Computed properties of Zn3Y2O6 (R3m)

Zn3Y2O6 was derived from Mg3Ga2O6 (R3m; itself made from Zn3In2O6 by substitution) by replacing Ga by Y, then replacing Mg by Zn.

How was it computed?
We optimised the atoms and lattice with plane-wave r2SCAN in VASP, keeping the symmetry. We then ran G0W0@HSE06 (VASP) on the result. For comparison we relaxed it with PBEsol (VASP).

Computing times, on virtual CPUs of a shared AMD EPYC server
Method | k-points | One run
r2SCAN (VASP) | 8×8×8 | 3.8 min on 12 CPUs
PBEsol (VASP) | 8×8×8 | 2.8 min on 4 CPUs
rMS-RPBEl (VASP) | 8×8×8 | 6.8 min on 8 CPUs
SCAN (VASP) | 8×8×8 | 12 min on 8 CPUs
HSE06 (VASP) | 4×4×4 | 39 min on 16 CPUs
G0W0@HSE06 (VASP) | 3×3×3 | 83 min on 16 CPUs
evGW0@r2SCAN (VASP) | 3×3×3 | 19 min on 16 CPUs
One run is the wall time to compute the 11-atom cell from scratch, at fixed geometry with those k-points, plus any analysis of its bands, orbitals and charges, which differs between methods.

The G0W0@HSE06 gap is rough, as its basis and k-mesh aren't fully converged.

Where are the atoms?
The crystal is trigonal, R3m (No. 160, hexagonal axes), with a = 3.539 Å, c = 41.732 Å. Its sites are O 3a (0, 0, 0.9168), 3a (0, 0, 0.0824), 3a (0, 0, 0.1929), 3a (0, 0, 0.8073), 3a (0, 0, 0.3098), 3a (0, 0, 0.6927); Zn 3a (0, 0, 0.2641), 3a (0, 0, 0.7396), 3a (0, 0, 0.1294); Y 3a (0, 0, 0.0024), 3a (0, 0, 0.8627). Zn has 4 O at 1.91 to 2.12 Å.

What does the calculation predict?
Property | Method and value
Band gap (eV) | r2SCAN gives 1.95, G0W0@HSE06 gives 3.55, PBEsol gives 1.42
Formation energy (eV/atom) | r2SCAN gives −2.522, PBEsol gives −2.329
Volume per atom (Å³) | r2SCAN gives 13.72, PBEsol gives 13.56
Harmonic-mean electron mass (m_e) | r2SCAN gives 0.326, PBEsol gives 0.285

In r2SCAN the gap is direct; the valence edge is mainly O p and Zn d; the conduction edge is mainly Zn s and O s. The self-consistent evGW0@r2SCAN in the program VASP gives a band gap of 3.27 eV.

What is known of its stability?
At 0 K, the machine-learned potential MACE-MPA-0 finds no imaginary vibration in a supercell of 44 atoms.